Hexagonal LaOs3Sn2 from first principles

This crystal was built from LaRu3Sn2 (P63/m; itself made from LaRu3Si2 by substitution) by replacing Ru by Os.

How was it computed?
PBE: plane-wave DFT (GPAW), gave the structure
PET-OMat-S: machine-learned potential, relaxed for itself
r2SCAN+rVV10: meta-GGA DFT (VASP), at the PBE geometry

Computing times, on virtual CPUs of a shared server
Method | k-points | One run
PBE (GPAW) | 7×7×8 | 2.3 min on 4 CPUs
r2SCAN+rVV10 (VASP) | 7×7×8 | not given
PET-OMat-S | n/a | under 1 s on 1 CPU
One run is the wall time to compute the 6-atom cell from scratch, at fixed geometry with those k-points, plus any analysis of its bands, orbitals and charges, which differs between methods.

A machine-learned potential finds that this structure, once disturbed, distorts and gains at least 37 meV per atom. The density of states is a broadened average over interpolated bands, and can be 20% or more from the value at the Fermi level itself.

Where are the atoms?
The crystal is hexagonal (P6/mmm). Its primitive cell in POSCAR format:
LaOs3Sn2
1.0
5.7423 0 0
-2.8711 4.9729 0
0 0 4.2698
Os Sn La
3 2 1
Direct
0.5 0 0.5
0.5 0.5 0.5
0 0.5 0.5
0.3333 0.6667 0
0.6667 0.3333 0
0 0 0

What does the calculation predict?
Formation energy (eV/atom): PBE gives 0.191, PET-OMat-S gives 0.144
Volume per atom (Å³): PBE gives 20.32, PET-OMat-S gives 20.36
Bulk modulus (GPa): PET-OMat-S gives 158
Density of states at E_F (states/eV per atom): PBE gives 1.18, r2SCAN+rVV10 gives 1.01

It has no band gap in PBE, and the states at the Fermi level are mainly Os d.

What is known of its stability?
At 0 K, PET-OMat-S finds it unstable, with imaginary vibration at the zone centre (down to 88i cm⁻¹). In PBE it is unstable against its elements.